Magnetic moments of Mn2Sb2Ga2O9 (Pbam)

The starting structure is that of Bi2Fe2Al2O9 (Pbam), with Fe replaced by Mn, Al replaced by Ga, and Bi replaced by Sb.

Method
VASP relaxed the atoms and the lattice in PBE+U, with PBE PAW potentials (O, Mn_pv, Ga_d, Sb), a 520 eV cutoff, Gaussian smearing of 0.05 eV, U = 3.9 eV on Mn d and 3×3×4 k-points along the computed cell's own vectors. r2SCAN was run once at that geometry, with no U, from the same starting spins. The spins are collinear and spin–orbit coupling is left out, so no moment has an orbital part. An atom's moment is the part within a sphere round it, so the atoms' moments needn't add up to the cell's. In a test, such moments on V to Ni lay typically 0.2 to 0.4 μB from measured ordered moments. In a test, a search of spin orders like the one below ended with antiparallel spins for three in four known antiferromagnets, and with parallel ones for seven in eight ferromagnets.

Computing times, on virtual CPUs of a shared Intel Xeon server
Method | k-points | Work | Runs | Total CPU time
PBE+U (VASP) | 3×3×4 | 1 cell of 30 atoms, relaxed | 6 | 3.7 h
r2SCAN (VASP) | 3×3×4 | 1 cell of 30 atoms, fixed geometry | 1 | 59 min
A total includes any relaxation, mostly from another method's geometry, and further runs for band edges, spin states, other properties or references, whose cells and meshes can differ.

The PBE+U formation energy is against the pure elements, each relaxed by the same method but with no U on Mn. It includes the fitted corrections of Wang et al. (2021) that the Materials Project uses: −0.687 eV for each O and −1.668 eV for each Mn. In a test on known compounds, such values lay typically 0.05 eV per atom from measured enthalpies, and over 0.18 in one case of ten. It doesn't show whether the crystal is stable against other compounds.

Structure
The crystal is orthorhombic (Pbam). Its 30-atom cell in JSON:
{"lattice_angstrom": [[8.247, 0.0, 0.0], [0.0, 8.6525, 0.0], [0.0, 0.0, 5.8821]], "species": ["O", "O", "O", "O", "O", "O", "O", "O", "O", "O", "O", "O", "O", "O", "O", "O", "O", "O", "Mn", "Mn", "Mn", "Mn", "Ga", "Ga", "Ga", "Ga", "Sb", "Sb", "Sb", "Sb"], "fractional": [[0.86, 0.2789, 0.2411], [0.14, 0.7211, 0.2411], [0.36, 0.2211, 0.7589], [0.64, 0.7789, 0.7589], [0.14, 0.7211, 0.7589], [0.86, 0.2789, 0.7589], [0.64, 0.7789, 0.2411], [0.36, 0.2211, 0.2411], [0.6411, 0.0687, 0.0], [0.3589, 0.9313, 0.0], [0.1411, 0.4313, 0.0], [0.8589, 0.5687, 0.0], [0.5, 0.5, 0.5], [0.0, 0.0, 0.5], [0.6302, 0.0843, 0.5], [0.3698, 0.9157, 0.5], [0.1302, 0.4157, 0.5], [0.8698, 0.5843, 0.5], [0.0, 0.5, 0.256], [0.5, 0.0, 0.744], [0.0, 0.5, 0.744], [0.5, 0.0, 0.256], [0.8494, 0.1509, 0.5], [0.1506, 0.8491, 0.5], [0.3494, 0.3491, 0.5], [0.6506, 0.6509, 0.5], [0.6902, 0.3064, 0.0], [0.3098, 0.6936, 0.0], [0.1902, 0.1936, 0.0], [0.8098, 0.8064, 0.0]]}

Spin moments in μB, in the same order of atoms:
PBE+U: 0.03 0.03 0.03 0.03 −0.03 −0.03 −0.03 −0.03 0.00 0.00 0.00 0.00 0.00 0.00 0.00 0.00 0.00 0.00 3.84 3.84 −3.84 −3.84 0.00 0.00 0.00 0.00 0.00 0.00 0.00 0.00
r2SCAN: 0.04 0.04 0.04 0.04 −0.04 −0.04 −0.04 −0.04 0.00 0.00 0.00 0.00 0.00 0.00 0.00 0.00 0.00 0.00 3.70 3.70 −3.70 −3.70 0.00 0.00 0.00 0.00 0.00 0.00 0.00 0.00

Results
Net spin moment of the 30-atom cell: PBE+U gives 0.00 μB, r2SCAN gives 0.00 μB
Formation energy: PBE+U gives −2.005 eV/atom
Volume: PBE+U gives 13.99 Å³ per atom

In PBE+U the state given has antiparallel spins that cancel, and a gap at the computed k-points. Its spins started with sizes of 5 μB on Mn. The crystal was first relaxed from a start with parallel spins, and two other patterns of signs were then tried at that geometry. The lower lay 34 meV per atom of Mn below the first state, so it was relaxed in its turn and is the one given. The first had parallel spins, with a net moment of 16.00 μB for this cell. An order that wasn't tried may lie lower. The relaxation kept the symmetry of the atoms and their starting spins. Any distortions of under 0.02 Å were then averaged out.